Relaxed structures: CsZnInCl6

In CsZnInCl6, every Cs atom was replaced by K or Rb. Each began in the structure of CsZnInCl6, and the atoms and the lattice relaxed within its symmetry.

CsZnInCl6 (P312), relaxed in PBEsol (GPAW):
{"group": "P312", "cell": {"a": 6.439, "c": 7.737}, "sites": [["Cl", "6l", 0.0083, 0.3744, 0.3159], ["Cs", "1a", 0, 0, 0], ["In", "1f", "2/3", "1/3", 0.5], ["Zn", "1d", "1/3", "2/3", 0.5]]}

CsZnInCl6 (P312), relaxed in optPBE-vdW (VASP):
{"group": "P312", "cell": {"a": 6.571, "c": 7.737}, "sites": [["Cl", "6l", 0.0068, 0.3759, 0.3115], ["Cs", "1a", 0, 0, 0], ["In", "1f", "2/3", "1/3", 0.5], ["Zn", "1d", "1/3", "2/3", 0.5]]}

CsZnInCl6 (P312), relaxed in r2SCAN (GPAW):
{"group": "P312", "cell": {"a": 6.468, "c": 7.884}, "sites": [["Cl", "6l", 0.0071, 0.3722, 0.3188], ["Cs", "1a", 0, 0, 0], ["In", "1f", "2/3", "1/3", 0.5], ["Zn", "1d", "1/3", "2/3", 0.5]]}

CsZnInCl6 (P312), relaxed in PBEsol+D3 (SIESTA):
{"group": "P312", "cell": {"a": 6.442, "c": 7.609}, "sites": [["Cl", "6l", 0.0086, 0.3757, 0.3096], ["Cs", "1a", 0, 0, 0], ["In", "1f", "2/3", "1/3", 0.5], ["Zn", "1d", "1/3", "2/3", 0.5]]}

KZnInCl6 (P312), relaxed in optPBE-vdW (VASP):
{"group": "P312", "cell": {"a": 6.579, "c": 6.703}, "sites": [["Cl", "6l", 0.0068, 0.3762, 0.2828], ["In", "1f", "2/3", "1/3", 0.5], ["K", "1a", 0, 0, 0], ["Zn", "1d", "1/3", "2/3", 0.5]]}

KZnInCl6 (P312), relaxed in r2SCAN (GPAW):
{"group": "P312", "cell": {"a": 6.461, "c": 6.883}, "sites": [["Cl", "6l", 0.0073, 0.3719, 0.2927], ["In", "1f", "2/3", "1/3", 0.5], ["K", "1a", 0, 0, 0], ["Zn", "1d", "1/3", "2/3", 0.5]]}

RbZnInCl6 (P312), relaxed in optPBE-vdW (VASP):
{"group": "P312", "cell": {"a": 6.59, "c": 7.124}, "sites": [["Cl", "6l", 0.0067, 0.3783, 0.295], ["In", "1f", "2/3", "1/3", 0.5], ["Rb", "1a", 0, 0, 0], ["Zn", "1d", "1/3", "2/3", 0.5]]}

RbZnInCl6 (P312), relaxed in r2SCAN (GPAW):
{"group": "P312", "cell": {"a": 6.464, "c": 7.358}, "sites": [["Cl", "6l", 0.0072, 0.3721, 0.306], ["In", "1f", "2/3", "1/3", 0.5], ["Rb", "1a", 0, 0, 0], ["Zn", "1d", "1/3", "2/3", 0.5]]}

RbZnInCl6 (P312), relaxed in PBEsol+D3 (SIESTA):
{"group": "P312", "cell": {"a": 6.475, "c": 7.019}, "sites": [["Cl", "6l", 0.0085, 0.3807, 0.2928], ["In", "1f", "2/3", "1/3", 0.5], ["Rb", "1a", 0, 0, 0], ["Zn", "1d", "1/3", "2/3", 0.5]]}

RbZnInCl6 (P312), held on the lattice of CsZnInCl6, relaxed in PBEsol (GPAW):
{"group": "P312", "cell": {"a": 6.439, "c": 7.737}, "sites": [["Cl", "6l", 0.0081, 0.3706, 0.3158], ["In", "1f", "2/3", "1/3", 0.5], ["Rb", "1a", 0, 0, 0], ["Zn", "1d", "1/3", "2/3", 0.5]]}

RbZnInCl6 (P312), held on the lattice of CsZnInCl6, relaxed in optPBE-vdW (VASP):
{"group": "P312", "cell": {"a": 6.572, "c": 7.733}, "sites": [["Cl", "6l", 0.0063, 0.3702, 0.3113], ["In", "1f", "2/3", "1/3", 0.5], ["Rb", "1a", 0, 0, 0], ["Zn", "1d", "1/3", "2/3", 0.5]]}
